Relaxed structures: HfZr3Au6In6

Biaxial strain was applied to HfZr3Au6In6 in the (001) plane. Positive strain is tensile. The atoms and the rest of the lattice relaxed, so that the only stress is the imposed one.

HfZr3Au6In6 (I-42m), -0.8% biaxial strain in the (001) plane, relaxed in PBE:
{"group": "I-42m", "cell": {"a": 6.044, "c": 17.81}, "sites": [["Au", "4d", 0, 0.5, 0.25], ["Au", "8i", 0.2469, 0.2469, 0.1272], ["Hf", "2a", 0, 0, 0], ["In", "4c", 0, 0.5, 0], ["In", "8i", 0.2493, 0.2493, 0.3721], ["Zr", "2b", 0, 0, 0.5], ["Zr", "4e", 0, 0, 0.2504]]}

HfZr3Au6In6 (I-42m), -1.6% biaxial strain in the (001) plane, relaxed in PBE:
{"group": "I-42m", "cell": {"a": 5.995, "c": 17.985}, "sites": [["Au", "4d", 0, 0.5, 0.25], ["Au", "8i", 0.2472, 0.2472, 0.1275], ["Hf", "2a", 0, 0, 0], ["In", "4c", 0, 0.5, 0], ["In", "8i", 0.2493, 0.2493, 0.3723], ["Zr", "2b", 0, 0, 0.5], ["Zr", "4e", 0, 0, 0.2504]]}

HfZr3Au6In6 (I-42m), -2.4% biaxial strain in the (001) plane, relaxed in PBE:
{"group": "I-42m", "cell": {"a": 5.946, "c": 18.179}, "sites": [["Au", "4d", 0, 0.5, 0.25], ["Au", "8i", 0.2474, 0.2474, 0.1278], ["Hf", "2a", 0, 0, 0], ["In", "4c", 0, 0.5, 0], ["In", "8i", 0.2493, 0.2493, 0.3725], ["Zr", "2b", 0, 0, 0.5], ["Zr", "4e", 0, 0, 0.2504]]}

HfZr3Au6In6 (I-42m), -2.4% biaxial strain in the (001) plane, other dimensions held, relaxed in PBE:
{"group": "I-42m", "cell": {"a": 5.946, "c": 17.649}, "sites": [["Au", "4d", 0, 0.5, 0.25], ["Au", "8i", 0.2475, 0.2475, 0.1272], ["Hf", "2a", 0, 0, 0], ["In", "4c", 0, 0.5, 0], ["In", "8i", 0.2495, 0.2495, 0.3726], ["Zr", "2b", 0, 0, 0.5], ["Zr", "4e", 0, 0, 0.2504]]}
